Hexagonal V2S3Se from first principles

This crystal was modelled from Mo2S3Se (P-6m2; itself made from MoS2 by substitution) by replacing Mo by V.

Structure relaxed by PBE+D3(BJ) in the program VASP.

Computing times, on virtual CPUs of a shared server
Method | k-points | One run
PBE+D3(BJ) (VASP) | 12×12×2 | 4.3 min on 12 CPUs
One run is the wall time to compute the 12-atom cell from scratch, at fixed geometry with those k-points, plus any analysis of its bands, orbitals and charges, which differs between methods.

The density of states is a broadened average over interpolated bands, and can be 20% or more from the value at the Fermi level itself. The formation energy's elemental references include the S8 molecule. The spins were started parallel, and another order may lie lower.

The crystal is hexagonal (P-6m2). Its primitive cell in extended XYZ format, in Å:
12
Lattice="3.1723 0 0 -1.5861 2.7473 0 0 0 23.5978" pbc="T T T"
S 0 1.832 22.127
S 0 1.832 1.471
S 0 0 16.098
S 0 1.832 10.328
S 0 0 7.5
S 0 1.832 13.27
Se 0 0 19.194
Se 0 0 4.404
V 0 1.832 17.523
V 0 0 0
V 0 1.832 6.075
V 0 0 11.799

Formation energy (eV/atom): PBE+D3(BJ) gives −0.913
Spin moment per atom (μB): PBE+D3(BJ) gives 0.26
Volume per atom (Å³): PBE+D3(BJ) gives 17.14
Density of states within 0.4 eV of E_F (states/eV per atom): PBE+D3(BJ) gives 0.50

It has no band gap in PBE+D3(BJ), and the states at the Fermi level are mainly V d.